Relaxed structures: V

In pure V, every V atom was replaced by Mo or Ta. Each began in the structure of V, and the atoms and the lattice relaxed within its symmetry.

V (Pm-3n), relaxed in optB86b-vdW (VASP):
{"group": "Pm-3n", "cell": {"a": 4.748}, "sites": [["V", "2a", 0, 0, 0], ["V", "6c", 0, 0.5, 0.25]]}

V (Pm-3n), relaxed in r2SCAN-L (VASP):
{"group": "Pm-3n", "cell": {"a": 4.774}, "sites": [["V", "2a", 0, 0, 0], ["V", "6c", 0, 0.5, 0.25]]}

V (Pm-3n), relaxed in r2SCAN+SOC (our DFT code):
{"group": "Pm-3n", "cell": {"a": 4.763}, "sites": [["V", "2a", 0, 0, 0], ["V", "6c", 0, 0.5, 0.25]]}

V (Pm-3n), relaxed in HSE06 (our DFT code):
{"group": "Pm-3n", "cell": {"a": 4.735}, "sites": [["V", "2a", 0, 0, 0], ["V", "6c", 0, 0.5, 0.25]]}

Ta (Pm-3n), relaxed in optB86b-vdW (VASP):
{"group": "Pm-3n", "cell": {"a": 5.279}, "sites": [["Ta", "2a", 0, 0, 0], ["Ta", "6c", 0, 0.5, 0.25]]}

Ta (Pm-3n), relaxed in r2SCAN-L (VASP):
{"group": "Pm-3n", "cell": {"a": 5.302}, "sites": [["Ta", "2a", 0, 0, 0], ["Ta", "6c", 0, 0.5, 0.25]]}

Ta (Pm-3n), relaxed in r2SCAN+SOC (our DFT code):
{"group": "Pm-3n", "cell": {"a": 5.286}, "sites": [["Ta", "2a", 0, 0, 0], ["Ta", "6c", 0, 0.5, 0.25]]}
